Computed properties of SiSbI (P3m1)

This crystal was built from SiAsI (P3m1; itself made from PtTe2 by substitution) by replacing As by Sb.

Method
We optimised the atoms and lattice with plane-wave rev-vdW-DF2 in VASP, keeping the symmetry.

Computing times, on virtual CPUs of a shared server
Method | k-points | One run
rev-vdW-DF2 (VASP) | 11×11×5 | 45 s on 1 CPU
One run is the wall time to compute the 3-atom cell from scratch, at fixed geometry with those k-points, plus any analysis of its bands, orbitals and charges, which differs between methods.

The cell's proportions changed by 24% as it relaxed. A machine-learned potential finds that this structure, once disturbed, distorts and gains at least 179 meV per atom. The density of states is a broadened average over interpolated bands, and can be 20% or more from the value at the Fermi level itself. The formation energy's elemental references include the I2 molecule. The Fermi velocity is from interpolated bands, which at times puts it 10 to 20% too low.

Structure
data_SiSbI
_symmetry_space_group_name_H-M 'P3m1'
_symmetry_Int_Tables_number 156
_cell_length_a 4.029
_cell_length_b 4.029
_cell_length_c 6.175
_cell_angle_alpha 90
_cell_angle_beta 90
_cell_angle_gamma 120
loop_
_atom_site_label
_atom_site_fract_x
_atom_site_fract_y
_atom_site_fract_z
Si1 0.3333 0.6667 0.952
Sb1 0 0 0.7487
I1 0.6667 0.3333 0.2993

Properties
Formation energy (eV/atom): rev-vdW-DF2 gives 0.048
Volume per atom (Å³): rev-vdW-DF2 gives 28.93
Density of states at E_F (states/eV per atom): rev-vdW-DF2 gives 0.45
Mean Fermi velocity (10⁵ m/s): rev-vdW-DF2 gives 5.6

It has no band gap in rev-vdW-DF2, and the states at the Fermi level are mainly I p and Sb p.

Stability
In rev-vdW-DF2 it is unstable against its elements.